Relaxed structures: SrLaRh2N2

In SrLaRh2N2, every Rh atom was replaced by Co or Ni. Each began in the structure of SrLaRh2N2, and the atoms and the lattice relaxed within its symmetry.

SrLaRh2N2 (P-4m2), relaxed in HSE06:
{"group": "P-4m2", "cell": {"a": 3.78, "c": 7.593}, "sites": [["La", "1d", 0, 0, 0.5], ["N", "2g", 0, 0.5, 0.26], ["Rh", "2f", 0.5, 0.5, 0.2624], ["Sr", "1a", 0, 0, 0]]}

SrLaCo2N2 (P-4m2), relaxed in PBEsol:
{"group": "P-4m2", "cell": {"a": 3.537, "c": 7.635}, "sites": [["Co", "2f", 0.5, 0.5, 0.2597], ["La", "1d", 0, 0, 0.5], ["N", "2g", 0, 0.5, 0.2564], ["Sr", "1a", 0, 0, 0]]}

SrLaCo2N2 (P-4m2), relaxed in HSE06 (doubtful: a missing or small moment may come from starting with too little spin, or none):
{"group": "P-4m2", "cell": {"a": 3.546, "c": 7.696}, "sites": [["Co", "2f", 0.5, 0.5, 0.2609], ["La", "1d", 0, 0, 0.5], ["N", "2g", 0, 0.5, 0.2572], ["Sr", "1a", 0, 0, 0]]}

SrLaNi2N2 (P-4m2), spin-polarized, relaxed in PBEsol:
{"group": "P-4m2", "cell": {"a": 3.612, "c": 7.415}, "sites": [["La", "1d", 0, 0, 0.5], ["N", "2g", 0, 0.5, 0.2614], ["Ni", "2f", 0.5, 0.5, 0.2592], ["Sr", "1a", 0, 0, 0]]}

SrLaNi2N2 (P-4m2), spin-polarized, relaxed in HSE06:
{"group": "P-4m2", "cell": {"a": 3.659, "c": 7.427}, "sites": [["La", "1d", 0, 0, 0.5], ["N", "2g", 0, 0.5, 0.2632], ["Ni", "2f", 0.5, 0.5, 0.2602], ["Sr", "1a", 0, 0, 0]]}

SrLaCo2N2 (P-4m2), held on the lattice of SrLaRh2N2, spin-polarized, relaxed in r2SCAN:
{"group": "P-4m2", "cell": {"a": 3.796, "c": 7.614}, "sites": [["Co", "2f", 0.5, 0.5, 0.2623], ["La", "1d", 0, 0, 0.5], ["N", "2g", 0, 0.5, 0.2633], ["Sr", "1a", 0, 0, 0]]}

SrLaCo2N2 (P-4m2), held on the lattice of SrLaRh2N2, spin-polarized, relaxed in PBEsol:
{"group": "P-4m2", "cell": {"a": 3.768, "c": 7.518}, "sites": [["Co", "2f", 0.5, 0.5, 0.2657], ["La", "1d", 0, 0, 0.5], ["N", "2g", 0, 0.5, 0.2627], ["Sr", "1a", 0, 0, 0]]}

SrLaCo2N2 (P-4m2), held on the lattice of SrLaRh2N2, spin-polarized, relaxed in HSE06:
{"group": "P-4m2", "cell": {"a": 3.78, "c": 7.591}, "sites": [["Co", "2f", 0.5, 0.5, 0.2609], ["La", "1d", 0, 0, 0.5], ["N", "2g", 0, 0.5, 0.2636], ["Sr", "1a", 0, 0, 0]]}
